Relaxed structures: In2AlP2As

Films of In2AlP2As with (11-20) faces were cut to different thicknesses. Each has the bulk's composition, and bare surfaces. Indices refer to the conventional cell of the ordered crystal (P3m1). The in-plane lattice was held at the bulk's, and all atoms relaxed.

The (11-20) surface of In2AlP2As (P3m1), 4.1 Å film, relaxed in PBEsol (GPAW):
12
Lattice="10.0844 0 0 0 7.1007 0 0 0 15.0499" pbc="T T F"
As 5.652 6.045 6.096
P 9.103 1.401 6.225
P 2.502 3.751 6.478
In 6.805 1.013 7.19
Al 3.515 5.725 7.234
In 0.155 3.367 7.292
Al 3.515 2.175 7.816
In 0.155 6.917 7.758
In 6.805 4.563 7.86
P 2.502 0.2 8.572
P 9.103 4.952 8.825
As 5.652 2.495 8.954

The (11-20) surface of In2AlP2As (P3m1), 6.1 Å film, relaxed in PBEsol (GPAW):
18
Lattice="10.0844 0 0 0 7.1007 0 0 0 17.0998" pbc="T T F"
As 5.734 5.83 6.118
P 9.316 1.152 6.234
P 2.622 3.612 6.464
In 6.853 0.989 6.749
In 0.149 3.395 6.864
Al 3.464 5.742 6.992
P 2.531 0.196 8.55
In 10.016 0.206 8.55
As 5.68 2.486 8.55
Al 3.201 2.576 8.55
P 9.077 4.926 8.55
In 6.5 4.976 8.55
Al 3.464 5.742 10.108
In 0.149 3.395 10.236
In 6.853 0.989 10.35
P 2.622 3.612 10.636
P 9.316 1.152 10.866
As 5.734 5.83 10.982

The (11-20) surface of In2AlP2As (P3m1), 8.2 Å film, relaxed in PBEsol (GPAW):
24
Lattice="10.0844 0 0 0 7.1007 0 0 0 19.1498" pbc="T T F"
As 5.711 5.851 6.047
P 9.292 1.165 6.192
P 2.644 3.602 6.518
In 6.86 0.94 6.845
In 0.196 3.326 6.992
Al 3.521 5.7 7.127
In 6.624 4.862 8.325
In 10.054 0.123 8.395
Al 3.243 2.491 8.513
P 2.543 0.142 8.627
As 5.704 2.442 8.61
P 9.156 4.859 8.614
P 9.156 1.308 10.535
P 2.543 3.693 10.523
As 5.704 5.992 10.54
Al 3.243 6.041 10.637
In 6.624 1.312 10.825
In 10.054 3.674 10.755
Al 3.521 2.149 12.023
In 0.196 6.877 12.157
In 6.86 4.491 12.305
P 2.644 0.052 12.632
P 9.292 4.716 12.957
As 5.711 2.301 13.102
